Crystal record: SrRh2SiGe (I4mm)

This crystal was derived from SrRh2SiGe (I4mm) by rearranging the Si and Ge atoms into a pattern of space group Cm, then relaxing it anew from a structure of space group I4mm.

How was it computed?
Structure relaxed by r2SCAN in our DFT code. Relaxed separately: the hybrid HSE06 (our DFT code), PBEsol (our DFT code) and the machine-learned potential PET-MAD-S 1.6.

Computing times, on virtual CPUs of a shared AMD EPYC server
Method | k-points | One run
r2SCAN (our DFT code) | 9×9×9 | 52 s on 1 CPU
r2SCAN (GPAW) | 9×9×9 | not given
PBEsol (our DFT code) | 9×9×9 | 43 s on 1 CPU
SCAN (VASP) | 9×9×9 | not given
MS1 (VASP) | 9×9×9 | not given
HSE06 (our DFT code) | 9×9×9 | 47 s on 8 CPUs
HISS (our DFT code) | 9×9×9 | 63 s on 8 CPUs
PET-MAD-S 1.6 | n/a | under 1 s on 1 CPU
PBEsol+DMFT (w2dynamics) | 8×8×8 | not given
One run is the wall time to compute the 5-atom cell from scratch, at fixed geometry with those k-points, plus any analysis of its bands, orbitals and charges, which differs between methods. DMFT's k-points and times are for primitive cells, which can have fewer atoms, and one run covers its bands and all the iterations of its loop.

HSE06 tends to make a metal's bands too wide and its moments too large, so a GGA is often nearer to measurement. The density of states is a broadened average over interpolated bands, and can be 20% or more from the value at the Fermi level itself.

Where are the atoms?
{"space_group": "I4mm (No. 107)", "abc_angstrom": [4.152, 4.152, 10.734], "angles": [90, 90, 90], "sites": [["Si", "2a", 0, 0, 0.3605], ["Ge", "2a", 0, 0, 0.6312], ["Sr", "2a", 0, 0, 0.0005], ["Rh", "4b", 0, 0.5, 0.2549]]}

What does the calculation predict?
Formation energy (eV/atom): r2SCAN gives −0.923, HSE06 gives −1.005, PBEsol gives −0.887, PET-MAD-S 1.6 gives −0.930
Volume per atom (Å³): r2SCAN gives 18.51, HSE06 gives 18.33, PBEsol gives 17.97, PET-MAD-S 1.6 gives 18.66
Bulk modulus (GPa): HSE06 gives 93, PBEsol gives 102, PET-MAD-S 1.6 gives 82
Density of states at E_F (states/eV per atom): r2SCAN gives 0.28, HSE06 gives 0.22, PBEsol gives 0.31
Shear modulus (GPa): HSE06 gives 71, PBEsol gives 69, PET-MAD-S 1.6 gives 63
Debye temperature from elasticity (K): HSE06 gives 392, PBEsol gives 388, PET-MAD-S 1.6 gives 371

It has no band gap in r2SCAN. It has none in HSE06 or HISS either. Dynamical mean-field theory (PBEsol+DMFT in w2dynamics; U = 4.5 eV and J = 0.67 eV on Rh d) describes the paramagnet at 600 K. Such results depend on U and J. The paramagnet is a Fermi liquid. It has a mass enhancement of 1.0 and no large unscreened d moment.

What is known of its stability?
At 0 K, PBEsol finds no imaginary vibration at the zone centre.